Trigonal NaHSe from first principles

The starting structure is a calculated one from the Alexandria database (agm003607343).

HSE06: hybrid DFT (VASP), gave the structure
r2SCAN: meta-GGA DFT (VASP), relaxed for itself
MACE-MPA-0: machine-learned potential, relaxed for itself
SCAN: meta-GGA DFT (GPAW), at the HSE06 geometry

Computing times, on virtual CPUs of a shared Intel Xeon server
Method | k-points | One run
HSE06 (VASP) | 5×5×5 | not given
r2SCAN (VASP) | 7×7×7 | not given
SCAN (GPAW) | 7×7×7 | 3.9 min on 2 CPUs
mTASK (VASP) | 7×7×7 | not given
SCAN0 (VASP) | 4×4×4 | not given
MACE-MPA-0 | n/a | under 1 s on 1 CPU
One run is the wall time to compute the 6-atom cell from scratch, at fixed geometry with those k-points, plus any analysis of its bands, orbitals and charges, which differs between methods. Semilocal runs correct the energies, forces and stresses of HSE06 (VASP) and SCAN0 (VASP) for a coarse k-mesh, and a single run's time leaves them out.

Property | Method and value
Band gap (eV) | HSE06 gives 3.55, r2SCAN gives 3.24, SCAN gives 3.12
Formation energy (eV/atom) | HSE06 gives −0.658, r2SCAN gives −0.709, MACE-MPA-0 gives −0.619
Volume per atom (Å³) | HSE06 gives 19.64, r2SCAN gives 19.17, MACE-MPA-0 gives 20.27
Harmonic-mean electron mass (m_e) | r2SCAN gives 0.410
Highest TO phonon at Γ (cm⁻¹) | MACE-MPA-0 gives 2381

In HSE06 the gap is direct; the valence edge is mainly Se p; the conduction edge is mainly Se s and Na s. mTASK in the program VASP disagrees on the harmonic-mean electron mass, giving 0.862 m_e. SCAN0 typically makes a semiconductor's gap 0.7 eV too wide. The hybrid SCAN0 in the program VASP disagrees on the band gap, giving 4.72 eV.

At 0 K, PBEsol in the program Quantum ESPRESSO finds no imaginary vibration at the zone centre, though MACE-MPA-0 finds it unstable against strain.

{"space_group": "R-3m (No. 166, hexagonal axes)", "abc_angstrom": [4.677, 4.677, 18.666], "angles": [90, 90, 120], "sites": [["H", "6c", 0, 0, 0.1748], ["Na", "3a", 0, 0, 0], ["Na", "3b", 0, 0, 0.5], ["Se", "6c", 0, 0, 0.2536]]}